Relaxed structures: Fe3Co4Ni5

In Fe3Co4Ni5, every Ni atom was replaced by Mn, Pd or Pt. Each began in the structure of Fe3Co4Ni5, and the atoms and the lattice relaxed within its symmetry.

Fe3Co4Pd5 (Pmmm), held on the lattice of Fe3Co4Ni5, spin-polarized, relaxed in PBE:
{"group": "Pmmm", "cell": {"a": 3.533, "b": 3.579, "c": 10.541}, "sites": [["Co", "1b", 0.5, 0, 0], ["Co", "1h", 0.5, 0.5, 0.5], ["Co", "2s", 0.5, 0, 0.3439], ["Fe", "1c", 0, 0, 0.5], ["Fe", "2q", 0, 0, 0.1708], ["Pd", "1e", 0, 0.5, 0], ["Pd", "2r", 0, 0.5, 0.341], ["Pd", "2t", 0.5, 0.5, 0.1703]]}
